Relaxed structures: Mo3Al

In Mo3Al, one Al atom in 8 was replaced by Nb or W. All runs used one cell of 32 atoms, in which the atoms and the lattice relaxed.

Mo3Al (Pm-3n), relaxed in r2SCAN-L (VASP):
{"group": "Pm-3n", "cell": {"a": 4.961}, "sites": [["Al", "2a", 0, 0, 0], ["Mo", "6c", 0, 0.5, 0.25]]}

Nb substituting for Al in Mo3Al (Pm-3n), 1 in 8, relaxed in r2SCAN (VASP):
{"group": "Im-3", "cell": {"a": 9.94}, "sites": [["Al", "6b", 0, 0, 0.5], ["Al", "8c", 0.25, 0.25, 0.25], ["Mo", "24g", 0, 0.2481, 0.3748], ["Mo", "24g", 0, 0.2532, 0.1255], ["Nb", "2a", 0, 0, 0]]}

Nb substituting for Al in Mo3Al (Pm-3n), 1 in 8, relaxed in PBEsol (Quantum ESPRESSO):
{"group": "Im-3", "cell": {"a": 9.881}, "sites": [["Al", "6b", 0, 0, 0.5], ["Al", "8c", 0.25, 0.25, 0.25], ["Mo", "24g", 0, 0.2483, 0.3749], ["Mo", "24g", 0, 0.2529, 0.1255], ["Nb", "2a", 0, 0, 0]]}

Nb substituting for Al in Mo3Al (Pm-3n), 1 in 8, relaxed in r2SCAN-L (VASP):
{"group": "Im-3", "cell": {"a": 9.961}, "sites": [["Al", "6b", 0, 0, 0.5], ["Al", "8c", 0.25, 0.25, 0.25], ["Mo", "24g", 0, 0.2482, 0.3749], ["Mo", "24g", 0, 0.2533, 0.1255], ["Nb", "2a", 0, 0, 0]]}

W substituting for Al in Mo3Al (Pm-3n), 1 in 8, relaxed in r2SCAN (VASP):
{"group": "Im-3", "cell": {"a": 9.928}, "sites": [["Al", "6b", 0, 0, 0.5], ["Al", "8c", 0.25, 0.25, 0.25], ["Mo", "24g", 0, 0.248, 0.3749], ["Mo", "24g", 0, 0.2514, 0.1252], ["W", "2a", 0, 0, 0]]}

W substituting for Al in Mo3Al (Pm-3n), 1 in 8, relaxed in PBEsol (Quantum ESPRESSO):
{"group": "Im-3", "cell": {"a": 9.87}, "sites": [["Al", "6b", 0, 0, 0.5], ["Al", "8c", 0.25, 0.25, 0.25], ["Mo", "24g", 0, 0.2482, 0.3749], ["Mo", "24g", 0, 0.2512, 0.1253], ["W", "2a", 0, 0, 0]]}

W substituting for Al in Mo3Al (Pm-3n), 1 in 8, relaxed in r2SCAN-L (VASP):
{"group": "Im-3", "cell": {"a": 9.949}, "sites": [["Al", "6b", 0, 0, 0.5], ["Al", "8c", 0.25, 0.25, 0.25], ["Mo", "24g", 0, 0.2481, 0.3749], ["Mo", "24g", 0, 0.2515, 0.1252], ["W", "2a", 0, 0, 0]]}
